Relaxed structures: Ta3Ag2

In Ta3Ag2, a fraction x of the Ag atoms was replaced by Au. Every composition used one cell of 10 atoms with 4 of these sites, and the atoms and the lattice relaxed.

Ta3Ag2 (Fmmm), relaxed in r2SCAN (our DFT code):
{"group": "Fmmm", "cell": {"a": 4.755, "b": 4.756, "c": 15.509}, "sites": [["Ag", "8i", 0, 0, 0.2025], ["Ta", "4a", 0, 0, 0], ["Ta", "8i", 0, 0, 0.4026]]}

Ta3Ag2 (started in Fmmm), relaxed in vdW-DF3-opt1 (Quantum ESPRESSO):
{"group": "I4/mmm", "cell": {"a": 3.35, "c": 15.408}, "sites": [["Ag", "4e", 0, 0, 0.2024], ["Ta", "2a", 0, 0, 0], ["Ta", "4e", 0, 0, 0.4026]]}

Ta3Ag2 (Fmmm), relaxed in r2SCAN+SOC (our DFT code):
{"group": "Fmmm", "cell": {"a": 4.753, "b": 4.754, "c": 15.505}, "sites": [["Ag", "8i", 0, 0, 0.2025], ["Ta", "4a", 0, 0, 0], ["Ta", "8i", 0, 0, 0.4024]]}

Ta3Ag2 (started in Fmmm), relaxed in HSE06 (our DFT code):
{"group": "I4/mmm", "cell": {"a": 3.364, "c": 15.577}, "sites": [["Ag", "4e", 0, 0, 0.2022], ["Ta", "2a", 0, 0, 0], ["Ta", "4e", 0, 0, 0.4031]]}

Ta3AgAu (I4mm), relaxed in r2SCAN (our DFT code):
{"group": "I4mm", "cell": {"a": 3.372, "c": 15.407}, "sites": [["Ag", "2a", 0, 0, 0.7984], ["Au", "2a", 0, 0, 0.2004], ["Ta", "2a", 0, 0, 0.4012], ["Ta", "2a", 0, 0, 0.6005], ["Ta", "2a", 0, 0, 0.9996]]}

Ta3AgAu (I4mm), relaxed in vdW-DF3-opt1 (Quantum ESPRESSO):
{"group": "I4mm", "cell": {"a": 3.364, "c": 15.293}, "sites": [["Ag", "2a", 0, 0, 0.7985], ["Au", "2a", 0, 0, 0.2006], ["Ta", "2a", 0, 0, 0.4017], ["Ta", "2a", 0, 0, 0.5996], ["Ta", "2a", 0, 0, 0.9996]]}

Ta3AgAu (I4mm), relaxed in r2SCAN+SOC (our DFT code):
{"group": "I4mm", "cell": {"a": 3.37, "c": 15.387}, "sites": [["Ag", "2a", 0, 0, 0.7981], ["Au", "2a", 0, 0, 0.2004], ["Ta", "2a", 0, 0, 0.4007], ["Ta", "2a", 0, 0, 0.6012], ["Ta", "2a", 0, 0, 0.9996]]}

Ta3AgAu (I4mm), relaxed in HSE06 (our DFT code):
{"group": "I4mm", "cell": {"a": 3.367, "c": 15.485}, "sites": [["Ag", "2a", 0, 0, 0.7982], ["Au", "2a", 0, 0, 0.2002], ["Ta", "2a", 0, 0, 0.4014], ["Ta", "2a", 0, 0, 0.6005], ["Ta", "2a", 0, 0, 0.9997]]}

Ta3Au2 (started in I4/mmm), relaxed in vdW-DF3-opt1 (Quantum ESPRESSO):
{"group": "Fmmm", "cell": {"a": 4.773, "b": 4.774, "c": 15.234}, "sites": [["Au", "8i", 0, 0, 0.1994], ["Ta", "4a", 0, 0, 0], ["Ta", "8i", 0, 0, 0.3992]]}

Ta3Au2 (I4/mmm), relaxed in r2SCAN+SOC (our DFT code):
{"group": "I4/mmm", "cell": {"a": 3.377, "c": 15.327}, "sites": [["Au", "4e", 0, 0, 0.1995], ["Ta", "2a", 0, 0, 0], ["Ta", "4e", 0, 0, 0.3975]]}

Ta3Au2 (I4/mmm), relaxed in HSE06 (our DFT code):
{"group": "I4/mmm", "cell": {"a": 3.37, "c": 15.438}, "sites": [["Au", "4e", 0, 0, 0.1995], ["Ta", "2a", 0, 0, 0], ["Ta", "4e", 0, 0, 0.3981]]}
